Relaxed structures: Li3In2

Biaxial strain was applied to Li3In2 in the (0001) plane. Positive strain is tensile. The atoms and the rest of the lattice relaxed, so that the only stress is the imposed one.

Li3In2 (R-3m), relaxed in r2SCAN (VASP):
{"group": "R-3m", "cell": {"a": 4.729, "c": 14.581}, "sites": [["In", "6c", 0, 0, 0.2065], ["Li", "3a", 0, 0, 0], ["Li", "6c", 0, 0, 0.4048]]}

Li3In2 (R-3m), -1% biaxial strain in the (0001) plane, relaxed in r2SCAN (VASP):
{"group": "R-3m", "cell": {"a": 4.681, "c": 14.604}, "sites": [["In", "6c", 0, 0, 0.2068], ["Li", "3a", 0, 0, 0], ["Li", "6c", 0, 0, 0.4048]]}

Li3In2 (R-3m), -1% biaxial strain in the (0001) plane, relaxed in PBEsol (VASP):
{"group": "R-3m", "cell": {"a": 4.647, "c": 14.481}, "sites": [["In", "6c", 0, 0, 0.2076], ["Li", "3a", 0, 0, 0], ["Li", "6c", 0, 0, 0.4042]]}

Li3In2 (R-3m), -0.5% biaxial strain in the (0001) plane, relaxed in r2SCAN (VASP):
{"group": "R-3m", "cell": {"a": 4.705, "c": 14.591}, "sites": [["In", "6c", 0, 0, 0.2067], ["Li", "3a", 0, 0, 0], ["Li", "6c", 0, 0, 0.4049]]}

Li3In2 (R-3m), -0.5% biaxial strain in the (0001) plane, relaxed in PBEsol (VASP):
{"group": "R-3m", "cell": {"a": 4.67, "c": 14.469}, "sites": [["In", "6c", 0, 0, 0.2075], ["Li", "3a", 0, 0, 0], ["Li", "6c", 0, 0, 0.4043]]}

Li3In2 (R-3m), +0.5% biaxial strain in the (0001) plane, relaxed in r2SCAN (VASP):
{"group": "R-3m", "cell": {"a": 4.752, "c": 14.576}, "sites": [["In", "6c", 0, 0, 0.2064], ["Li", "3a", 0, 0, 0], ["Li", "6c", 0, 0, 0.4049]]}

Li3In2 (R-3m), +0.5% biaxial strain in the (0001) plane, relaxed in PBEsol (VASP):
{"group": "R-3m", "cell": {"a": 4.717, "c": 14.448}, "sites": [["In", "6c", 0, 0, 0.2072], ["Li", "3a", 0, 0, 0], ["Li", "6c", 0, 0, 0.4043]]}

Li3In2 (R-3m), +1% biaxial strain in the (0001) plane, relaxed in r2SCAN (VASP) (doubtful: the differences between the cells may be largely numerical noise or rounding):
{"group": "R-3m", "cell": {"a": 4.776, "c": 14.579}, "sites": [["In", "6c", 0, 0, 0.2063], ["Li", "3a", 0, 0, 0], ["Li", "6c", 0, 0, 0.4048]]}

Li3In2 (R-3m), +1% biaxial strain in the (0001) plane, relaxed in PBEsol (VASP):
{"group": "R-3m", "cell": {"a": 4.741, "c": 14.44}, "sites": [["In", "6c", 0, 0, 0.2071], ["Li", "3a", 0, 0, 0], ["Li", "6c", 0, 0, 0.4043]]}

Li3In2 (R-3m), +1% biaxial strain in the (0001) plane, other dimensions held, relaxed in r2SCAN (VASP) (doubtful: the differences between the cells may be largely numerical noise or rounding):
{"group": "R-3m", "cell": {"a": 4.776, "c": 14.59}, "sites": [["In", "6c", 0, 0, 0.2063], ["Li", "3a", 0, 0, 0], ["Li", "6c", 0, 0, 0.4047]]}

Li3In2 (R-3m), +1% biaxial strain in the (0001) plane, other dimensions held, relaxed in PBEsol (VASP):
{"group": "R-3m", "cell": {"a": 4.741, "c": 14.457}, "sites": [["In", "6c", 0, 0, 0.207], ["Li", "3a", 0, 0, 0], ["Li", "6c", 0, 0, 0.4043]]}
